Crystal record: Zr3NiN (Cmcm)

Zr3NiN was derived from Zr3NiO (Cmcm) by replacing O by N.

The DFT code relaxed the cell in r2SCAN, with the DFT code's soft PAW datasets, plane waves to 500 eV, Gaussian smearing of 0.1 eV. A copy was also relaxed with the hybrid HSE06, PBEsol and the machine-learned potential PET-OMAD-S.

Computing times, on virtual CPUs of a shared AMD EPYC server
Method | k-points | One run
r2SCAN | 10×10×4 | 1.8 min on 1 CPU
PBEsol | 10×10×4 | 74 s on 1 CPU
r2SCAN+rVV10 | 10×10×4 | 75 s on 1 CPU
HSE06 | 10×10×4 | 84 s on 12 CPUs
PET-OMAD-S | n/a | under 1 s on 1 CPU
PBEsol+DMFT (w2dynamics) | 12×12×4 | not given
One run is the wall time to compute the 10-atom cell from scratch, at fixed geometry with those k-points, plus any analysis of its bands, orbitals and charges, which differs between methods. DMFT's k-points and times are for primitive cells, which can have fewer atoms, and one run covers its bands and all the iterations of its loop.

The properties listed below are for a state with no moment on Ni. HSE06 tends to make a metal's bands too wide and its moments too large, so a GGA is often nearer to measurement. The density of states is a broadened average over interpolated bands, and can be 20% or more from the value at the Fermi level itself.

The crystal is orthorhombic (Cmcm). Its primitive cell in extended XYZ format, in Å:
10
Lattice="1.6553 -5.5467 0 1.6553 5.5467 0 0 0 8.7947" pbc="T T T"
N 0 0 0
N 0 0 4.397
Ni 1.655 2.785 2.199
Ni 1.655 -2.785 6.596
Zr 1.655 -4.827 2.199
Zr 1.655 4.827 6.596
Zr 1.655 -1.459 0.542
Zr 1.655 1.459 8.253
Zr 1.655 1.459 4.939
Zr 1.655 -1.459 3.855

Property | Method and value
Formation energy (eV/atom) | r2SCAN gives −1.058, HSE06 gives −1.027, PBEsol gives −1.055
Volume per atom (Å³) | r2SCAN gives 16.15, HSE06 gives 16.01, PBEsol gives 15.71, PET-OMAD-S gives 15.74
Bulk modulus (GPa) | PBEsol gives 169, PET-OMAD-S gives 147
Density of states within 0.4 eV of E_F (states/eV per atom) | r2SCAN gives 0.57, HSE06 gives 0.41, PBEsol gives 0.61
Shear modulus (GPa) | PBEsol gives 84, PET-OMAD-S gives 64
Debye temperature from elasticity (K) | PBEsol gives 450, PET-OMAD-S gives 394

It has no band gap in r2SCAN, and the states at the Fermi level are mainly Zr d. It has none in HSE06 either. Dynamical mean-field theory (PBEsol+DMFT in w2dynamics; U = 8.9 eV and J = 0.93 eV on Ni d; a static U of 6 eV on N p) describes the paramagnet at 600 K. Such results depend on U and J, and some true Mott insulators stay metals. The paramagnet is a Fermi liquid. It has a mass enhancement of 1.1 and no large unscreened d moment.

At 0 K, r2SCAN finds no imaginary vibration at the zone centre.